Relaxed structures: HfPd3

Films of HfPd3 with (0001) faces were cut to different thicknesses. Each has the bulk's composition, and bare surfaces. The in-plane lattice was held at the bulk's, and all atoms relaxed.

HfPd3 (R-3m), relaxed in r2SCAN:
{"group": "R-3m", "cell": {"a": 5.617, "c": 20.801}, "sites": [["Hf", "3a", 0, 0, 0], ["Hf", "6c", 0, 0, 0.2194], ["Pd", "9e", 0, 0.5, 0], ["Pd", "18h", 0.0047, 0.5023, 0.2227]]}

HfPd3 (R-3m), relaxed in PBEsol:
{"group": "R-3m", "cell": {"a": 5.585, "c": 20.64}, "sites": [["Hf", "3a", 0, 0, 0], ["Hf", "6c", 0, 0, 0.2197], ["Pd", "9e", 0, 0.5, 0], ["Pd", "18h", 0.0053, 0.5026, 0.2226]]}

HfPd3 (R-3m), relaxed in r2SCAN+D3(BJ):
{"group": "R-3m", "cell": {"a": 5.589, "c": 20.688}, "sites": [["Hf", "3a", 0, 0, 0], ["Hf", "6c", 0, 0, 0.2195], ["Pd", "9e", 0, 0.5, 0], ["Pd", "18h", 0.0047, 0.5024, 0.2226]]}

The (0001) surface of HfPd3 (R-3m), 4.6 Å film, relaxed in r2SCAN:
8
Lattice="5.6175 0 0 -2.8087 4.8649 0 0 0 15.3086" pbc="T T F"
Pd 1.394 0.805 6.482
Pd 4.224 0.805 6.482
Pd 2.809 3.255 6.482
Hf 0 3.243 6.729
Hf 0 0 8.579
Pd -1.394 2.439 8.826
Pd 1.394 2.439 8.826
Pd 0 4.853 8.826

The (0001) surface of HfPd3 (R-3m), 4.6 Å film, relaxed in PBEsol:
8
Lattice="5.5855 0 0 -2.7927 4.8372 0 0 0 15.3086" pbc="T T F"
Pd 1.385 0.8 6.502
Pd 4.2 0.8 6.502
Pd 2.793 3.238 6.502
Hf 0 3.225 6.709
Hf 0 0 8.599
Pd -1.385 2.425 8.807
Pd 1.385 2.425 8.807
Pd 0 4.824 8.807

The (0001) surface of HfPd3 (R-3m), 4.6 Å film, relaxed in r2SCAN+D3(BJ):
8
Lattice="5.5887 0 0 -2.7944 4.84 0 0 0 15.3086" pbc="T T F"
Pd 1.388 0.801 6.475
Pd 4.201 0.801 6.475
Pd 2.794 3.237 6.475
Hf 0 3.227 6.727
Hf 0 0 8.581
Pd -1.388 2.425 8.833
Pd 1.388 2.425 8.833
Pd 0 4.829 8.833

The (0001) surface of HfPd3 (R-3m), 11.5 Å film, relaxed in r2SCAN:
20
Lattice="5.6175 0 0 -2.8087 4.8649 0 0 0 22.1885" pbc="T T F"
Pd 1.384 0.799 6.484
Pd 4.233 0.799 6.484
Pd 2.809 3.267 6.484
Hf 0 3.243 6.669
Hf 0 0 8.681
Pd 2.809 0.023 8.811
Pd 1.424 2.421 8.811
Pd 4.193 2.421 8.811
Pd 1.404 0.811 11.094
Pd 4.213 0.811 11.094
Hf 0 3.243 11.094
Pd 2.809 3.243 11.094
Pd 0 1.599 13.377
Pd -1.424 4.065 13.377
Pd 1.424 4.065 13.377
Hf 2.809 1.622 13.507
Hf 0 3.243 15.519
Pd 1.425 0.823 15.704
Pd 4.193 0.823 15.704
Pd 2.809 3.22 15.704

The (0001) surface of HfPd3 (R-3m), 11.5 Å film, relaxed in PBEsol:
20
Lattice="5.5855 0 0 -2.7927 4.8372 0 0 0 22.1885" pbc="T T F"
Pd 1.377 0.795 6.522
Pd 4.209 0.795 6.522
Pd 2.793 3.247 6.522
Hf 0 3.225 6.684
Hf 0 0 8.711
Pd 2.793 0.024 8.825
Pd 1.417 2.407 8.825
Pd 4.169 2.407 8.825
Pd 1.396 0.806 11.094
Pd 4.189 0.806 11.094
Hf 0 3.225 11.094
Pd 2.793 3.225 11.094
Pd 0 1.589 13.363
Pd -1.417 4.043 13.363
Pd 1.417 4.043 13.363
Hf 2.793 1.612 13.477
Hf 0 3.225 15.505
Pd 1.416 0.818 15.667
Pd 4.169 0.818 15.667
Pd 2.793 3.202 15.667

The (0001) surface of HfPd3 (R-3m), 11.5 Å film, relaxed in r2SCAN+D3(BJ):
20
Lattice="5.5887 0 0 -2.7944 4.84 0 0 0 22.1885" pbc="T T F"
Pd 1.379 0.796 6.493
Pd 4.21 0.796 6.493
Pd 2.794 3.248 6.493
Hf 0 3.227 6.672
Hf 0 0 8.692
Pd 2.794 0.022 8.82
Pd 1.417 2.409 8.82
Pd 4.172 2.409 8.82
Pd 1.397 0.807 11.094
Pd 4.192 0.807 11.094
Hf 0 3.227 11.094
Pd 2.794 3.227 11.094
Pd 0 1.591 13.369
Pd -1.417 4.044 13.369
Pd 1.417 4.044 13.369
Hf 2.794 1.613 13.496
Hf 0 3.227 15.517
Pd 1.416 0.817 15.695
Pd 4.173 0.817 15.695
Pd 2.794 3.205 15.695

The (0001) surface of HfPd3 (R-3m), 18.3 Å film, relaxed in r2SCAN (doubtful):
32
Lattice="5.6175 0 0 -2.8087 4.8649 0 0 0 29.0684" pbc="T T F"
Pd 1.386 0.8 6.463
Pd 4.232 0.8 6.463
Pd 2.809 3.265 6.463
Hf 0 3.243 6.65
Hf 0 0 8.642
Pd 2.809 0.024 8.796
Pd 1.425 2.421 8.796
Pd 4.193 2.421 8.796
Pd 1.403 0.81 11.084
Pd 4.215 0.81 11.084
Hf 0 3.243 11.071
Pd 2.809 3.245 11.084
Pd 0 1.599 13.375
Hf 2.809 1.622 13.426
Pd -1.424 4.066 13.375
Pd 1.424 4.066 13.375
Hf 0 3.243 15.642
Pd 1.384 0.799 15.693
Pd 4.233 0.799 15.693
Pd 2.809 3.266 15.693
Pd 0 1.62 17.984
Hf 2.809 1.622 17.998
Pd -1.406 4.055 17.984
Pd 1.406 4.055 17.984
Pd -1.384 2.444 20.272
Pd 1.384 2.444 20.272
Pd 0 4.841 20.272
Hf 0 0 20.426
Hf 2.809 1.622 22.419
Pd 0 1.6 22.605
Pd -1.423 4.065 22.605
Pd 1.423 4.065 22.605

The (0001) surface of HfPd3 (R-3m), 18.3 Å film, relaxed in PBEsol:
32
Lattice="5.5855 0 0 -2.7927 4.8372 0 0 0 29.0684" pbc="T T F"
Pd 1.378 0.796 6.526
Pd 4.208 0.796 6.526
Pd 2.793 3.246 6.526
Hf 0 3.225 6.685
Hf 0 0 8.698
Pd 2.793 0.024 8.834
Pd 1.417 2.406 8.834
Pd 4.168 2.406 8.834
Pd 1.395 0.805 11.108
Pd 4.19 0.805 11.108
Hf 0 3.225 11.094
Pd 2.793 3.226 11.108
Pd 0 1.587 13.384
Hf 2.793 1.612 13.43
Pd -1.418 4.043 13.384
Pd 1.418 4.043 13.384
Hf 0 3.225 15.638
Pd 1.375 0.794 15.684
Pd 4.211 0.794 15.684
Pd 2.793 3.25 15.684
Pd 0 1.611 17.96
Hf 2.793 1.612 17.974
Pd -1.398 4.032 17.96
Pd 1.398 4.032 17.96
Pd -1.375 2.431 20.234
Pd 1.375 2.431 20.234
Pd 0 4.813 20.234
Hf 0 0 20.37
Hf 2.793 1.612 22.383
Pd 0 1.591 22.542
Pd -1.415 4.042 22.542
Pd 1.415 4.042 22.542

The (0001) surface of HfPd3 (R-3m), 18.3 Å film, relaxed in r2SCAN+D3(BJ):
32
Lattice="5.5887 0 0 -2.7944 4.84 0 0 0 29.0684" pbc="T T F"
Pd 1.38 0.797 6.49
Pd 4.209 0.797 6.49
Pd 2.794 3.247 6.49
Hf 0 3.227 6.669
Hf 0 0 8.671
Pd 2.794 0.023 8.821
Pd 1.417 2.408 8.821
Pd 4.171 2.408 8.821
Pd 1.395 0.806 11.1
Pd 4.193 0.806 11.1
Hf 0 3.227 11.087
Pd 2.794 3.229 11.1
Pd 0 1.59 13.381
Hf 2.794 1.613 13.43
Pd -1.417 4.045 13.381
Pd 1.417 4.045 13.381
Hf 0 3.227 15.639
Pd 1.377 0.795 15.687
Pd 4.211 0.795 15.687
Pd 2.794 3.25 15.687
Pd 0 1.611 17.968
Hf 2.794 1.613 17.981
Pd -1.399 4.034 17.968
Pd 1.399 4.034 17.968
Pd -1.377 2.432 20.247
Pd 1.377 2.432 20.247
Pd 0 4.817 20.247
Hf 0 0 20.398
Hf 2.794 1.613 22.4
Pd 0 1.593 22.578
Pd -1.414 4.043 22.578
Pd 1.414 4.043 22.578
